Relaxed structures: CsCrVCl6

Films of CsCrVCl6 with (11-20) faces were cut to different thicknesses. Each has the bulk's composition, and bare surfaces. The in-plane lattice was held at the bulk's, and all atoms relaxed.

CsCrVCl6 (P312), spin-polarized, relaxed in PBEsol:
{"group": "P312", "cell": {"a": 6.202, "c": 7.776}, "sites": [["Cl", "6l", 0.3381, 0.0325, 0.3286], ["Cr", "1f", "2/3", "1/3", 0.5], ["Cs", "1c", "1/3", "2/3", 0], ["V", "1b", 0, 0, 0.5]]}

CsCrVCl6 (P312), spin-polarized, relaxed in HSE06:
{"group": "P312", "cell": {"a": 6.331, "c": 7.896}, "sites": [["Cl", "6l", 0.3489, 0.0406, 0.3287], ["Cr", "1f", "2/3", "1/3", 0.5], ["Cs", "1c", "1/3", "2/3", 0], ["V", "1b", 0, 0, 0.5]]}

The (11-20) surface of CsCrVCl6 (P312), 6.2 Å film, spin-polarized, relaxed in r2SCAN:
18
Lattice="7.9191 0 0 0 10.8791 0 0 0 18.3992" pbc="T T F"
Cl 2.211 8.06 6.033
Cl 2.081 3.362 7.439
Cl 1.828 0.009 7.528
V 3.375 8.964 7.701
Cl 4.988 10.643 7.667
Cl 4.876 7.18 7.834
Cr 3.476 1.631 7.974
Cs 0.248 6.036 8.125
Cl 5.364 3.072 8.568
Cl 2.555 8.512 9.831
Cs 7.671 0.597 10.275
Cr 4.443 7.07 10.425
Cl 3.043 1.74 10.565
V 4.544 3.524 10.698
Cl 2.931 5.203 10.732
Cl 6.091 5.448 10.871
Cl 5.838 8.801 10.96
Cl 5.708 2.621 12.366

The (11-20) surface of CsCrVCl6 (P312), 6.2 Å film, spin-polarized, relaxed in PBEsol:
18
Lattice="7.7759 0 0 0 10.7418 0 0 0 18.3992" pbc="T T F"
Cl 2.139 7.967 6.082
Cl 2.068 3.304 7.422
Cl 1.774 0.029 7.582
V 3.276 8.867 7.755
Cl 4.886 10.515 7.753
Cl 4.783 7.098 7.877
Cr 3.418 1.608 8.041
Cs 0.246 5.924 8.075
Cl 5.277 3.026 8.526
Cl 2.499 8.397 9.874
Cs 7.53 0.553 10.324
Cr 4.357 6.979 10.358
Cl 2.993 1.727 10.523
V 4.5 3.496 10.644
Cl 2.89 5.144 10.646
Cl 6.001 5.4 10.818
Cl 5.708 8.675 10.977
Cl 5.637 2.596 12.317

The (11-20) surface of CsCrVCl6 (P312), 6.2 Å film, spin-polarized, relaxed in HSE06:
18
Lattice="7.8972 0 0 0 10.9635 0 0 0 18.3992" pbc="T T F"
Cl 2.195 8.153 6.026
Cl 2.072 3.373 7.321
Cl 4.974 10.736 7.625
Cl 1.807 10.946 7.558
V 3.375 9.047 7.68
Cl 4.904 7.312 7.796
Cr 3.449 1.642 7.922
Cs 0.239 6.009 8.015
Cl 5.337 3.081 8.602
Cl 2.56 8.563 9.797
Cs 7.658 0.527 10.384
Cr 4.449 7.124 10.477
Cl 2.993 1.83 10.604
V 4.522 3.565 10.72
Cl 2.924 5.255 10.774
Cl 6.09 5.464 10.841
Cl 5.825 8.855 11.078
Cl 5.702 2.671 12.373

The (11-20) surface of CsCrVCl6 (P312), 9.3 Å film, spin-polarized, relaxed in r2SCAN:
27
Lattice="7.9191 0 0 0 10.8791 0 0 0 21.5001" pbc="T T F"
Cl 2.726 3.279 6.301
Cl 2.616 7.558 6.366
Cl 2.301 0.051 6.931
Cs 0.201 5.319 7.35
Cr 3.682 1.8 7.72
V 3.61 9.103 7.735
Cl 5.165 0.005 8.322
Cl 5.201 3.442 8.589
Cl 5.14 7.398 8.691
Cl 2.468 2.047 9.752
Cl 2.518 8.861 9.827
Cl 2.533 5.512 9.996
Cs 0 0.037 10.75
V 3.96 3.656 10.75
Cr 3.96 7.222 10.75
Cl 5.386 5.512 11.504
Cl 5.451 2.047 11.748
Cl 5.401 8.861 11.673
Cl 2.779 7.398 12.809
Cl 2.718 3.442 12.911
Cl 2.754 0.005 13.178
Cr 4.237 1.8 13.78
V 4.309 9.103 13.765
Cs 7.719 5.319 14.15
Cl 5.618 0.051 14.569
Cl 5.303 7.558 15.134
Cl 5.193 3.279 15.2

The (11-20) surface of CsCrVCl6 (P312), 9.3 Å film, spin-polarized, relaxed in PBEsol:
27
Lattice="7.7759 0 0 0 10.7418 0 0 0 21.5001" pbc="T T F"
Cl 2.657 3.223 6.33
Cl 2.613 7.483 6.392
Cl 2.27 0.036 6.954
Cs 0.245 5.259 7.377
Cr 3.618 1.774 7.747
V 3.551 8.995 7.78
Cl 5.083 0 8.347
Cl 5.08 3.425 8.628
Cl 5.059 7.334 8.695
Cl 2.429 2.013 9.798
Cl 2.465 8.755 9.806
Cl 2.48 5.403 10.014
Cs 0 0.035 10.75
V 3.888 3.601 10.75
Cr 3.888 7.126 10.75
Cl 5.296 5.403 11.486
Cl 5.347 2.013 11.702
Cl 5.311 8.755 11.694
Cl 2.717 7.334 12.806
Cl 2.696 3.425 12.872
Cl 2.692 0 13.153
V 4.225 8.995 13.72
Cr 4.158 1.774 13.753
Cs 7.53 5.259 14.123
Cl 5.506 0.036 14.546
Cl 5.163 7.483 15.108
Cl 5.119 3.223 15.17

The (11-20) surface of CsCrVCl6 (P312), 12.4 Å film, spin-polarized, relaxed in r2SCAN:
36
Lattice="7.9191 0 0 0 10.8791 0 0 0 24.601" pbc="T T F"
Cl 2.468 3.296 6.345
Cl 2.339 7.596 6.507
Cl 1.729 0.043 7.111
Cl 4.917 10.806 7.174
Cs 7.872 5.24 7.544
Cr 3.318 1.698 7.744
V 3.283 9.202 7.769
Cl 5.069 3.084 8.601
Cl 5.043 7.663 8.638
Cs 7.311 0.062 9.786
Cl 2.192 2.078 9.826
Cl 2.566 5.551 9.866
Cl 2.375 8.938 9.905
V 3.867 3.637 10.731
Cr 3.94 7.265 10.725
Cl 5.396 5.504 11.335
Cl 5.253 8.972 11.71
Cl 5.153 1.839 11.828
Cl 2.766 7.278 12.773
Cl 2.666 3.532 12.891
Cl 2.523 0.065 13.266
Cr 3.979 1.825 13.876
V 4.053 9.076 13.87
Cl 5.353 0.112 14.735
Cl 5.544 3.498 14.696
Cs 0.608 5.502 14.815
Cl 5.727 7.518 14.775
Cl 2.876 2.223 15.962
Cl 2.85 8.523 16
V 4.636 3.762 16.832
Cr 4.601 7.138 16.857
Cs 0.047 10.679 17.057
Cl 3.002 5.367 17.426
Cl 6.19 5.483 17.49
Cl 5.58 2.156 18.094
Cl 5.451 8.735 18.256

The (11-20) surface of CsCrVCl6 (P312), 12.4 Å film, spin-polarized, relaxed in PBEsol:
36
Lattice="7.7759 0 0 0 10.7418 0 0 0 24.601" pbc="T T F"
Cl 2.395 3.258 6.471
Cl 2.319 7.499 6.623
Cl 1.696 0.04 7.157
Cl 4.834 10.703 7.17
Cs 7.74 5.212 7.626
Cr 3.261 1.649 7.812
V 3.245 9.125 7.838
Cl 4.978 3.036 8.663
Cl 4.993 7.644 8.684
Cs 7.156 0.032 9.783
Cl 2.168 2.035 9.875
Cl 2.552 5.44 9.877
Cl 2.327 8.834 9.923
V 3.808 3.575 10.746
Cr 3.888 7.17 10.748
Cl 5.317 5.367 11.33
Cl 5.061 1.816 11.808
Cl 5.16 8.871 11.767
Cl 2.616 3.5 12.834
Cl 2.715 7.187 12.792
Cl 2.458 10.738 13.27
Cr 3.888 1.799 13.853
V 3.968 8.945 13.855
Cl 5.224 0.069 14.724
Cl 5.449 3.463 14.678
Cl 5.608 7.406 14.726
Cs 0.62 5.403 14.818
Cl 2.783 2.273 15.917
Cl 2.798 8.407 15.938
V 4.531 3.754 16.763
Cr 4.515 7.02 16.789
Cs 0.036 10.582 16.975
Cl 2.942 5.332 17.431
Cl 6.079 5.411 17.444
Cl 5.457 2.129 17.978
Cl 5.38 8.629 18.13

The (11-20) surface of CsCrVCl6 (P312), 12.4 Å film, spin-polarized, relaxed in HSE06:
36
Lattice="7.8972 0 0 0 10.9635 0 0 0 24.601" pbc="T T F"
Cl 2.354 3.265 6.055
Cl 2.548 7.792 6.219
Cl 1.726 10.952 7.107
Cs 0.001 5.19 7.349
Cl 4.907 10.764 7.469
Cr 3.245 1.83 7.632
V 3.233 9.228 7.741
Cl 4.963 3.27 8.514
Cl 4.882 7.586 8.602
Cl 2.285 8.942 9.811
Cs 7.361 0.142 9.949
Cl 2.194 2.046 9.902
Cl 2.418 5.598 9.949
V 3.822 3.679 10.731
Cr 3.847 7.299 10.717
Cl 5.306 5.612 11.347
Cl 5.176 9.019 11.606
Cl 5.215 1.939 11.855
Cl 2.682 7.421 12.746
Cl 2.722 3.537 12.995
Cl 2.591 0.13 13.254
Cr 4.051 1.818 13.884
V 4.076 9.161 13.87
Cl 5.479 0.116 14.652
Cs 0.536 5.624 14.652
Cl 5.704 7.528 14.699
Cl 5.612 3.46 14.79
Cl 3.015 2.104 15.999
Cl 2.934 8.752 16.087
V 4.664 3.747 16.86
Cr 4.652 7.312 16.969
Cl 2.99 5.282 17.132
Cs 7.896 10.672 17.252
Cl 6.171 5.47 17.494
Cl 5.35 2.31 18.382
Cl 5.543 8.747 18.546
